Relaxed structures: AlB2N3

Films of AlB2N3 with (100) faces were cut to different thicknesses. Each has the bulk's composition, and bare surfaces. Indices refer to the conventional cell of the ordered crystal (I-4m2). On the cubic axes of the simpler crystal in which B and Al aren't told apart, (100) is of the type {110}. The in-plane lattice was held at the bulk's, and all atoms relaxed.

The (100) surface of AlB2N3 (I-4m2), 4.1 Å film, relaxed in PBEsol (Quantum ESPRESSO):
18
Lattice="2.7072 0 0 0 11.9185 0 0 0 15.7071" pbc="T T F"
N 0 1.348 6.438
N 0 4.774 6.501
Al 1.354 5.858 6.514
N 0 9.016 6.52
B 1.354 1.967 6.729
B 1.354 9.647 6.751
Al 0 0.072 7.854
N 1.354 3.045 7.854
B 0 3.957 7.854
N 1.354 7.234 7.854
B 0 8.062 7.854
N 1.354 10.735 7.854
B 1.354 1.967 8.978
B 1.354 9.647 8.956
N 0 4.774 9.206
Al 1.354 5.858 9.193
N 0 9.016 9.187
N 0 1.348 9.27

The (100) surface of AlB2N3 (I-4m2), 5.4 Å film, relaxed in PBEsol (Quantum ESPRESSO):
24
Lattice="2.7072 0 0 0 11.9185 0 0 0 17.0606" pbc="T T F"
N 0 1.3 5.16
B 1.354 2.011 5.192
N 1.354 3.409 5.529
B 0 3.962 5.983
Al 0 0.178 6.558
N 0 4.924 7.018
N 1.354 11.005 7.131
B 1.354 9.595 7.352
N 0 8.941 7.588
Al 1.354 5.332 8.048
N 0 1.192 8.296
B 0 7.743 8.378
B 1.354 1.784 8.682
N 1.354 7.151 8.765
Al 0 11.291 9.012
N 1.354 2.982 9.472
B 0 3.635 9.709
N 0 5.046 9.93
N 1.354 10.883 10.042
Al 1.354 6.137 10.502
B 1.354 9.921 11.078
N 0 9.369 11.532
N 1.354 7.259 11.901
B 0 7.97 11.869

The (100) surface of AlB2N3 (I-4m2), 6.8 Å film, relaxed in PBEsol (Quantum ESPRESSO):
30
Lattice="2.7072 0 0 0 11.9185 0 0 0 18.4142" pbc="T T F"
N 0 1.389 6.416
Al 1.354 5.824 6.512
N 0 4.747 6.559
N 0 9.02 6.589
B 1.354 1.986 6.76
B 1.354 9.641 6.845
Al 0 0.054 7.709
N 1.354 7.199 7.779
B 0 8.047 7.836
N 1.354 3.004 7.885
B 0 3.904 7.857
N 1.354 10.74 7.865
N 0 1.194 9.207
B 1.354 2.082 9.207
N 0 4.74 9.207
Al 1.354 5.959 9.207
N 0 8.935 9.207
B 1.354 9.858 9.207
N 1.354 3.004 10.529
N 1.354 10.74 10.549
B 0 3.904 10.558
N 1.354 7.199 10.635
B 0 8.047 10.578
Al 0 0.054 10.705
B 1.354 9.641 11.57
B 1.354 1.986 11.654
N 0 9.02 11.826
N 0 4.747 11.855
Al 1.354 5.824 11.902
N 0 1.389 11.998

The (100) surface of AlB2N3 (I-4m2), 8.1 Å film, relaxed in PBEsol (Quantum ESPRESSO):
36
Lattice="2.7072 0 0 0 11.9185 0 0 0 19.7677" pbc="T T F"
N 0 1.417 6.401
Al 1.354 5.827 6.519
N 0 4.75 6.586
N 0 9.009 6.611
B 1.354 2.008 6.756
B 1.354 9.637 6.861
Al 0 0.054 7.664
N 1.354 7.184 7.782
B 0 8.033 7.849
N 1.354 3.012 7.894
B 0 3.902 7.867
N 1.354 10.749 7.855
N 0 1.213 9.173
B 1.354 2.086 9.217
N 0 4.732 9.245
Al 1.354 5.957 9.222
N 0 8.925 9.217
B 1.354 9.833 9.245
B 0 3.873 10.522
N 1.354 10.692 10.523
Al 0 11.916 10.545
N 1.354 2.965 10.55
N 1.354 7.172 10.594
B 0 8.045 10.551
B 1.354 2.074 11.919
N 0 4.79 11.912
N 0 8.971 11.874
B 1.354 9.861 11.901
N 0 1.225 11.986
Al 1.354 6.013 12.104
B 0 3.678 12.907
B 0 7.967 13.012
N 1.354 3.05 13.157
N 1.354 10.709 13.182
Al 0 11.787 13.249
N 1.354 7.376 13.367
